Computed properties of Cu6SbSn (P-6m2)

Cu6SbSn was built from Cu6InSn (P-6m2) by replacing In by Sb.

Our DFT code relaxed the cell in r2SCAN, with our DFT code's soft PAW datasets, plane waves to 500 eV, Gaussian smearing of 0.1 eV. A copy was also relaxed with the hybrid HISS (our DFT code), PBEsol (our DFT code) and the machine-learned potential SevenNet-l3i5.

Computing times, on virtual CPUs of a shared AMD EPYC server
Method | k-points | One run
r2SCAN (our DFT code) | 8×8×8 | 74 s on 1 CPU
PBEsol (our DFT code) | 8×8×8 | 50 s on 1 CPU
LAK (VASP) | 8×8×8 | not given
HISS (our DFT code) | 7×7×7 | 51 s on 8 CPUs
SevenNet-l3i5 | n/a | under 1 s on 1 CPU
One run is the wall time to compute the 8-atom cell from scratch, at fixed geometry with those k-points, plus any analysis of its bands, orbitals and charges, which differs between methods.

r2SCAN: This metal's shear constants change too much with the k-mesh or smearing to give. HISS tends to make a metal's bands too wide and its moments too large, so a GGA is often nearer to measurement. HISS is a doubly range-separated hybrid on PBE, with exact exchange only at middle range. The density of states is a broadened average over interpolated bands, and can be 20% or more from the value at the Fermi level itself.

The crystal is hexagonal (P-6m2). Its primitive cell in POSCAR format:
Cu6SbSn
1.0
5.5612 0 0
-2.7806 4.8162 0
0 0 4.2622
Cu Sb Sn
6 1 1
Direct
0.5115 0.4885 0
0.9769 0.4885 0
0.5115 0.0231 0
0.8193 0.1807 0.5
0.3615 0.1807 0.5
0.8193 0.6385 0.5
0 0 0
0.3333 0.6667 0.5

Formation energy (eV/atom): r2SCAN gives 0.058, PBEsol gives 0.018, SevenNet-l3i5 gives 0.040
Volume per atom (Å³): r2SCAN gives 14.27, HISS gives 14.47, PBEsol gives 14.02, SevenNet-l3i5 gives 14.62
Bulk modulus (GPa): r2SCAN gives 115, PBEsol gives 123, SevenNet-l3i5 gives 103
Density of states at E_F (states/eV per atom): r2SCAN gives 0.23, HISS gives 0.16, PBEsol gives 0.24
Highest phonon at Γ (cm⁻¹): PBEsol gives 217, SevenNet-l3i5 gives 204

It has no band gap in r2SCAN, and the states at the Fermi level are mainly Cu d, Sn p and Sb p. It has none in HISS either.

At 0 K, PBEsol finds no imaginary vibration at the zone centre, though SevenNet-l3i5 finds a vibration that is very soft or unstable. In r2SCAN it is unstable against its elements.